Relaxed structures: VRuPt2

In VRuPt2, a fraction x of the Pt atoms was replaced by Co. Every composition used one cell of 8 atoms with 4 of these sites, and the atoms and the lattice relaxed.

V2Ru2CoPt3 (Fmmm), relaxed in PBEsol:
{"group": "Fmmm", "cell": {"a": 7.397, "b": 7.439, "c": 7.76}, "sites": [["Co", "4b", 0, 0, 0.5], ["Pt", "4a", 0, 0, 0], ["Pt", "8e", 0.25, 0.25, 0], ["Ru", "8d", 0.25, 0, 0.25], ["V", "8c", 0, 0.25, 0.25]]}

V2Ru2CoPt3 (Fmmm), relaxed in HSE06:
{"group": "Fmmm", "cell": {"a": 7.358, "b": 7.432, "c": 7.812}, "sites": [["Co", "4b", 0, 0, 0.5], ["Pt", "4a", 0, 0, 0], ["Pt", "8e", 0.25, 0.25, 0], ["Ru", "8d", 0.25, 0, 0.25], ["V", "8c", 0, 0.25, 0.25]]}

VRuCoPt (Pmmm), relaxed in HISS:
{"group": "Pmmm", "cell": {"a": 3.551, "b": 3.679, "c": 3.842}, "sites": [["Co", "1g", 0, 0.5, 0.5], ["Pt", "1d", 0.5, 0, 0.5], ["Ru", "1f", 0.5, 0.5, 0], ["V", "1a", 0, 0, 0]]}

V2Ru2Co3Pt (Fmmm), relaxed in PBEsol:
{"group": "Fmmm", "cell": {"a": 7.143, "b": 7.246, "c": 7.476}, "sites": [["Co", "4a", 0, 0, 0], ["Co", "8e", 0.25, 0.25, 0], ["Pt", "4b", 0, 0, 0.5], ["Ru", "8c", 0, 0.25, 0.25], ["V", "8d", 0.25, 0, 0.25]]}

V2Ru2Co3Pt (Fmmm), relaxed in HSE06:
{"group": "Fmmm", "cell": {"a": 7.098, "b": 7.226, "c": 7.528}, "sites": [["Co", "4a", 0, 0, 0], ["Co", "8e", 0.25, 0.25, 0], ["Pt", "4b", 0, 0, 0.5], ["Ru", "8c", 0, 0.25, 0.25], ["V", "8d", 0.25, 0, 0.25]]}

VRuCo2 (P4/mmm), relaxed in r2SCAN:
{"group": "P4/mmm", "cell": {"a": 3.563, "c": 3.631}, "sites": [["Co", "2e", 0, 0.5, 0.5], ["Ru", "1c", 0.5, 0.5, 0], ["V", "1a", 0, 0, 0]]}

VRuCo2 (P4/mmm), relaxed in HISS:
{"group": "P4/mmm", "cell": {"a": 3.511, "c": 3.626}, "sites": [["Co", "2e", 0, 0.5, 0.5], ["Ru", "1c", 0.5, 0.5, 0], ["V", "1a", 0, 0, 0]]}
